Magnetic moments of TlInVO4 (P-3m1)

The starting structure is that of Tl2WO4 (P-3m1), with W replaced by V, and the Tl on one of its sites replaced by In.

Method
VASP relaxed the atoms and the lattice in PBE+U, with PBE PAW potentials (O, V_pv, In_d, Tl_d), a 520 eV cutoff, Gaussian smearing of 0.05 eV, U = 3.25 eV on V d and 5×5×3 k-points along the computed cell's own vectors. r2SCAN was run once at that geometry, with no U, from the same starting spins. The spins are collinear and spin–orbit coupling is left out, so no moment has an orbital part. An atom's moment is the part within a sphere round it, so the atoms' moments needn't add up to the cell's.

Computing times, on virtual CPUs of a shared server
Method | k-points | Work | Runs | Total CPU time
PBE+U (VASP) | 5×5×3 | 1 cell of 14 atoms, relaxed | 6 | 2.8 h
r2SCAN (VASP) | 5×5×3 | 1 cell of 14 atoms, fixed geometry | 1 | 18 min
A total includes any relaxation, mostly from another method's geometry, and further runs for band edges, spin states, other properties or references, whose cells and meshes can differ.

The PBE+U formation energy is against the pure elements, each relaxed by the same method but with no U on V. It includes the fitted corrections of Wang et al. (2021) that the Materials Project uses: −0.687 eV for each O and −1.700 eV for each V. In a test on known compounds, such values lay typically 0.05 eV per atom from measured enthalpies, and over 0.18 in one case of ten. It doesn't show whether the crystal is stable against other compounds.

Structure
The crystal is trigonal, P-3m1 (No. 164), with a = 6.008 Å, c = 7.660 Å. These and the sites are of the conventional cell, and the computed one has 14 atoms.

Element | Site | Position | Spin moment in PBE+U (μB) | Spin moment in r2SCAN (μB)
O | 6i | 0.1720, 0.3439, 0.1905 | 0.00 | 0.00
O | 2d | 1/3, 2/3, 0.4844 | 0.00 | 0.00
V | 2d | 1/3, 2/3, 0.2610 | 0.00 | 0.00
In | 2d | 2/3, 1/3, 0.2127 | 0.00 | 0.00
Tl | 1b | 0, 0, 1/2 | 0.00 | 0.00
Tl | 1a | 0, 0, 0 | 0.00 | 0.00

Results
Net spin moment of the 14-atom cell: PBE+U gives 0.00 μB, r2SCAN gives 0.00 μB
Formation energy: PBE+U gives −1.698 eV/atom
Volume: PBE+U gives 17.10 Å³ per atom

In PBE+U the state given has no atom with a moment of 0.1 μB or more, and a gap at the computed k-points. Its spins started with sizes of 3 μB on V. The crystal was first relaxed from a start with parallel spins, and two other patterns of signs were then tried at that geometry. Both ended with much the same moments as the first. An order that wasn't tried may lie lower. The relaxation kept the symmetry of the atoms and their starting spins. Any distortions of under 0.02 Å were then averaged out.